Magnetic moments of Co4BiB3O10 (Cm)

The starting structure is that of Cd4BiB3O10 (Cm), with Cd replaced by Co.

VASP relaxed the atoms and the lattice in PBE+U, with PBE PAW potentials (B, O, Co, Bi), a 520 eV cutoff, Gaussian smearing of 0.05 eV, U = 3.32 eV on Co d and 3×3×7 k-points along the computed cell's own vectors. r2SCAN was run once at that geometry, with no U, from the same starting spins. The spins are collinear and spin–orbit coupling is left out, so no moment has an orbital part. An atom's moment is the part within a sphere round it, so the atoms' moments needn't add up to the cell's. In a test, such moments on V to Ni lay typically 0.2 to 0.4 μB from measured ordered moments. In a test, a search of spin orders like the one below ended with antiparallel spins for three in four known antiferromagnets, and with parallel ones for seven in eight ferromagnets.

Computing times, on virtual CPUs of a shared Intel Xeon server
Method | k-points | Work | Runs | Total CPU time
PBE+U (VASP) | 3×3×7 | 1 cell of 18 atoms, relaxed | 9 | 7.6 h
r2SCAN (VASP) | 3×3×7 | 1 cell of 18 atoms, fixed geometry | 1 | 73 min
A total includes any relaxation, mostly from another method's geometry, and further runs for band edges, spin states, other properties or references, whose cells and meshes can differ.

The atoms moved far, or the cell changed much in shape, as it relaxed. So its bonds may not be those of the starting structure. The PBE+U formation energy is against the pure elements, each relaxed by the same method but with no U on Co. It includes the fitted corrections of Wang et al. (2021) that the Materials Project uses: −0.687 eV for each O and −1.638 eV for each Co. In a test on known compounds, such values lay typically 0.05 eV per atom from measured enthalpies, and over 0.18 in one case of ten. It doesn't show whether the crystal is stable against other compounds.

The crystal is monoclinic (Cm). Its 18-atom cell in extended XYZ format, in Å:
18
Lattice="4.0779 -7.8312 -0.2754 4.0779 7.8312 -0.2754 -0.878 0 3.2082" pbc="T T T"
B 4.543 3.052 1.031
B 4.543 -3.052 1.031
B 0.585 0 2.67
O 3.409 -2.319 0.64
O 3.409 2.319 0.64
O 4.555 4.4 0.993
O 4.555 -4.4 0.993
O 5.635 -2.268 1.449
O 5.635 2.268 1.449
O -0.011 -1.233 2.823
O -0.011 1.233 2.823
O 1.906 0 2.172
O 6.46 0 -0.051
Co 3.303 5.924 0.468
Co 3.303 -5.924 0.468
Co 1.825 -2.128 1.913
Co 1.825 2.128 1.913
Bi 4.638 0 1.149

Spin moments in μB, in the same order of atoms:
PBE+U: 0.00 0.00 0.00 −0.05 0.05 0.00 0.00 0.04 −0.04 0.02 −0.02 0.00 0.00 2.74 −2.74 −2.71 2.71 0.00
r2SCAN: 0.00 0.00 0.00 −0.07 0.07 0.00 0.00 0.05 −0.05 0.02 −0.02 0.00 0.00 2.70 −2.70 −2.66 2.66 0.00

Net spin moment of the 18-atom cell: PBE+U gives 0.00 μB, r2SCAN gives 0.00 μB
Formation energy: PBE+U gives −1.971 eV/atom
Volume: PBE+U gives 11.17 Å³ per atom

In PBE+U the state given has antiparallel spins that cancel, and a gap at the computed k-points. Its spins started with sizes of 4 μB on Co. The crystal was first relaxed from a start with parallel spins, and two other patterns of signs were then tried at that geometry. The lower lay 20 meV per atom of Co below the first state, so it was relaxed in its turn and is the one given. The first had parallel spins, with a net moment of 12.00 μB for this cell. An order that wasn't tried may lie lower. The relaxation kept the symmetry of the atoms and their starting spins. Any distortions of under 0.02 Å were then averaged out.